Relaxed structures: YVO4

In YVO4, a fraction x of the V atoms was replaced by Nb. Every composition used one cell of 12 atoms with 2 of these sites, and the atoms and the lattice relaxed.

YVO4 (I41/amd), relaxed in LDA (SIESTA):
{"group": "I4_1/amd", "origin": 2, "cell": {"a": 7.04, "c": 6.206}, "sites": [["O", "16h", 0, 0.0645, 0.6991], ["V", "4a", 0, 0.25, 0.875], ["Y", "4b", 0, 0.25, 0.375]]}

Y2NbVO8 (I-4m2), relaxed in r2SCAN (VASP):
{"group": "I-4m2", "cell": {"a": 7.188, "c": 6.483}, "sites": [["Nb", "2b", 0, 0, 0.5], ["O", "8i", 0, 0.1911, 0.3112], ["O", "8i", 0, 0.3155, 0.9178], ["V", "2d", 0, 0.5, 0.75], ["Y", "2a", 0, 0, 0], ["Y", "2c", 0, 0.5, 0.25]]}

Y2NbVO8 (I-4m2), relaxed in LDA (SIESTA):
{"group": "I-4m2", "cell": {"a": 7.104, "c": 6.391}, "sites": [["Nb", "2b", 0, 0, 0.5], ["O", "8i", 0, 0.192, 0.3079], ["O", "8i", 0, 0.3147, 0.9201], ["V", "2d", 0, 0.5, 0.75], ["Y", "2a", 0, 0, 0], ["Y", "2c", 0, 0.5, 0.25]]}

YNbO4 (I41/amd), relaxed in LDA (SIESTA):
{"group": "I4_1/amd", "origin": 2, "cell": {"a": 7.166, "c": 6.565}, "sites": [["Nb", "4a", 0, 0.25, 0.875], ["O", "16h", 0, 0.0575, 0.6898], ["Y", "4b", 0, 0.25, 0.375]]}
